Computed properties of WSn2ReS8 (P3m1)

WSn2ReS8 was built from WMo2ReS8 (P3m1; itself made from MoS2 by substitution) by replacing Mo by Sn.

Method
GPAW relaxed the cell in PBE+D3(BJ), with GPAW's PBE PAW data sets, plane waves to 550 eV, Gaussian smearing of 0.1 eV, D3(BJ) dispersion.

Computing times, on virtual CPUs of a shared server
Method | k-points | One run
PBE+D3(BJ) (GPAW) | 12×12×2 | 2.4 min on 8 CPUs
revTPSS (VASP) | 12×12×2 | not given
One run is the wall time to compute the 12-atom cell from scratch, at fixed geometry with those k-points, plus any analysis of its bands, orbitals and charges, which differs between methods.

The density of states is a broadened average over interpolated bands, and can be 20% or more from the value at the Fermi level itself. The formation energy's elemental references include the S8 molecule.

Properties
Property | PBE+D3(BJ)
Formation energy (eV/atom) | −0.391
Volume per atom (Å³) | 19.54
Density of states within 0.4 eV of E_F (states/eV per atom) | 0.21

It has no band gap in PBE+D3(BJ), and the states at the Fermi level are mainly Re d.

Structure
{"space_group": "P3m1 (No. 156)", "abc_angstrom": [3.385, 3.385, 23.635], "angles": [90, 90, 120], "sites": [["S", "1b", 0.3333, 0.6667, 0.3017], ["S", "1a", 0, 0, 0.1848], ["S", "1b", 0.3333, 0.6667, 0.4408], ["S", "1a", 0, 0, 0.0648], ["S", "1b", 0.3333, 0.6667, 0.8148], ["S", "1a", 0, 0, 0.695], ["S", "1b", 0.3333, 0.6667, 0.9418], ["S", "1a", 0, 0, 0.5561], ["Sn", "1a", 0, 0, 0.3716], ["Sn", "1b", 0.3333, 0.6667, 0.6255], ["W", "1a", 0, 0, 0.8784], ["Re", "1b", 0.3333, 0.6667, 0.1247]]}